Relaxed structures: CaHfSb2

In CaHfSb2, a fraction x of the Ca atoms was replaced by Sr. Every composition used one cell of 16 atoms with 4 of these sites, and the atoms and the lattice relaxed.

SrCa3Hf4Sb8 (R-3m), relaxed in PBEsol (VASP):
{"group": "R-3m", "cell": {"a": 8.31, "c": 22.008}, "sites": [["Ca", "9e", 0, 0.5, 0], ["Hf", "3b", 0, 0, 0.5], ["Hf", "9d", 0, 0.5, 0.5], ["Sb", "6c", 0, 0, 0.2415], ["Sb", "18h", 0.0039, 0.502, 0.2406], ["Sr", "3a", 0, 0, 0]]}

SrCaHf2Sb4 (P2/m), relaxed in r2SCAN (VASP):
{"group": "P2/m", "cell": {"a": 7.357, "b": 4.249, "c": 7.836, "beta": 108.24}, "sites": [["Ca", "1e", 0.5, 0.5, 0], ["Hf", "1f", 0, 0.5, 0.5], ["Hf", "1g", 0.5, 0, 0.5], ["Sb", "2m", 0.2432, 0, 0.7186], ["Sb", "2n", 0.2651, 0.5, 0.2841], ["Sr", "1a", 0, 0, 0]]}

SrCaHf2Sb4 (P2/m), relaxed in PBEsol (VASP):
{"group": "P2/m", "cell": {"a": 7.229, "b": 4.175, "c": 7.785, "beta": 108.03}, "sites": [["Ca", "1e", 0.5, 0.5, 0], ["Hf", "1f", 0, 0.5, 0.5], ["Hf", "1g", 0.5, 0, 0.5], ["Sb", "2m", 0.244, 0, 0.7205], ["Sb", "2n", 0.2646, 0.5, 0.2822], ["Sr", "1a", 0, 0, 0]]}

Sr3CaHf4Sb8 (R-3m), relaxed in PBEsol (VASP):
{"group": "R-3m", "cell": {"a": 8.387, "c": 22.385}, "sites": [["Ca", "3b", 0, 0, 0.5], ["Hf", "3a", 0, 0, 0], ["Hf", "9e", 0, 0.5, 0], ["Sb", "6c", 0, 0, 0.262], ["Sb", "18h", 0.0038, 0.5019, 0.2611], ["Sr", "9d", 0, 0.5, 0.5]]}
